Relaxed structures: TiW2TaSi4

The amount of Zn in TiW2TaSi4 was varied, by putting it in place of one Si atom (next to 6 Si, 2 Ta, 1 Ti and 3 W) in cells of 32, 16 and 8 atoms. In each cell the atoms and the lattice relaxed.

Zn substituting for Si (next to 6 Si, 2 Ta, 1 Ti and 3 W) in TiW2TaSi4 (Pmm2), 6.25% Zn, relaxed in PBE (VASP):
32
Lattice="-5.9902 -0.0016 -5.1793 5.9902 -0.0016 -5.1793 0 -7.8714 -5.1817" pbc="T T T"
W -1.501 -7.844 -13.125
W 1.501 -7.844 -13.125
Si 0 -6 -12.214
Ti 0 -4.008 -10.513
Si -4.428 -5.969 -9.745
Si -1.556 -5.968 -9.747
Si 1.556 -5.968 -9.747
Si 4.428 -5.969 -9.745
Si -1.397 -1.91 -9.685
Si 1.397 -1.91 -9.685
Ta -4.486 -4.037 -7.956
Ta 4.486 -4.037 -7.956
W -1.497 -7.755 -7.942
W 1.497 -7.755 -7.942
Ta -1.498 -3.964 -7.947
Ta 1.498 -3.964 -7.947
Si -3.072 -1.907 -7.174
Si 3.072 -1.907 -7.174
Si 0 -1.911 -7.052
Si -2.996 -5.966 -6.956
Si 2.996 -5.966 -6.956
Si 0 -5.92 -7.026
Ti -3.001 -3.834 -5.355
Ti 3.001 -3.834 -5.355
W -2.992 -0.1 -5.35
W 2.992 -0.1 -5.35
W 0 -7.799 -5.334
Ti 0 -3.933 -5.325
W 0 -0.018 -5.337
Si -1.463 -1.906 -4.38
Si 1.463 -1.906 -4.38
Zn 0 -1.952 -1.887

Zn substituting for Si (next to 6 Si, 2 Ta, 1 Ti and 3 W) in TiW2TaSi4 (Pmm2), 12.5% Zn, relaxed in PBE (VASP):
16
Lattice="-5.9465 0 0 2.9733 0.0015 5.1529 0 7.9803 0.0022" pbc="T T T"
Si -4.557 1.93 0.591
Si -1.39 1.93 0.591
Si -4.368 6.051 0.764
Si -1.579 6.051 0.764
W -4.449 0.117 2.401
W -1.498 0.117 2.401
Ta -4.452 3.891 2.388
Ta -1.495 3.891 2.388
Si -2.973 6.048 3.153
Si 0 1.943 3.327
Zn 0 6.011 3.254
Si -2.973 1.935 3.427
W 0 0.068 5.003
Ti 0 3.94 4.998
Ti -2.973 4.121 4.988
W -2.973 7.832 4.987

Zn substituting for Si (next to 6 Si, 2 Ta, 1 Ti and 3 W) in TiW2TaSi4 (Pmm2), 25% Zn, relaxed in PBE (VASP):
8
Lattice="-2.9256 0 0 0 -0.0126 -5.0769 0 -8.2707 -0.0178" pbc="T T T"
Si -1.463 -6.279 -4.504
Si -1.463 -2.002 -4.301
Ta -1.463 -4.258 -2.754
W -1.463 -8.144 -2.72
Zn 0 -2.053 -1.947
Si 0 -6.25 -1.765
Ti 0 -4.122 -0.172
W 0 -0.019 -0.156
